Hexagonal SbAsP2Cl2 from first principles

SbAsP2Cl2 was built from SbVP2Br2 (P-6m2; itself made from WSe2 by substitution) by replacing Br by Cl, then replacing V by As.

Method
VASP relaxed the cell in PBE+D3(BJ), with PBE PAW potentials (P, Cl, As, Sb), a 500 eV cutoff, Gaussian smearing of 0.1 eV.

Computing times, on virtual CPUs of a shared server
Method | k-points | One run
PBE+D3(BJ) (VASP) | 12×12×3 | 1.7 min on 1 CPU
One run is the wall time to compute the 6-atom cell from scratch, at fixed geometry with those k-points, plus any analysis of its bands, orbitals and charges, which differs between methods.

A machine-learned potential finds that this structure, once disturbed, distorts and gains at least 393 meV per atom. The density of states is a broadened average over interpolated bands, and can be 20% or more from the value at the Fermi level itself. The formation energy's elemental references include orthorhombic P.

Structure
data_SbAsP2Cl2
_symmetry_space_group_name_H-M 'P-6m2'
_symmetry_Int_Tables_number 187
_cell_length_a 3.826
_cell_length_b 3.826
_cell_length_c 11.558
_cell_angle_alpha 90
_cell_angle_beta 90
_cell_angle_gamma 120
loop_
_atom_site_label
_atom_site_fract_x
_atom_site_fract_y
_atom_site_fract_z
P1 0.6667 0.3333 0.0982
As1 0.3333 0.6667 0
Cl1 0.3333 0.6667 0.3336
Sb1 0.6667 0.3333 0.5

Properties
Property | PBE+D3(BJ)
Formation energy (eV/atom) | 0.121
Volume per atom (Å³) | 24.43
Density of states at E_F (states/eV per atom) | 0.55

It has no band gap in PBE+D3(BJ), and the states at the Fermi level are mainly P p and Sb p.

Stability
In PBE+D3(BJ) it is unstable against its elements.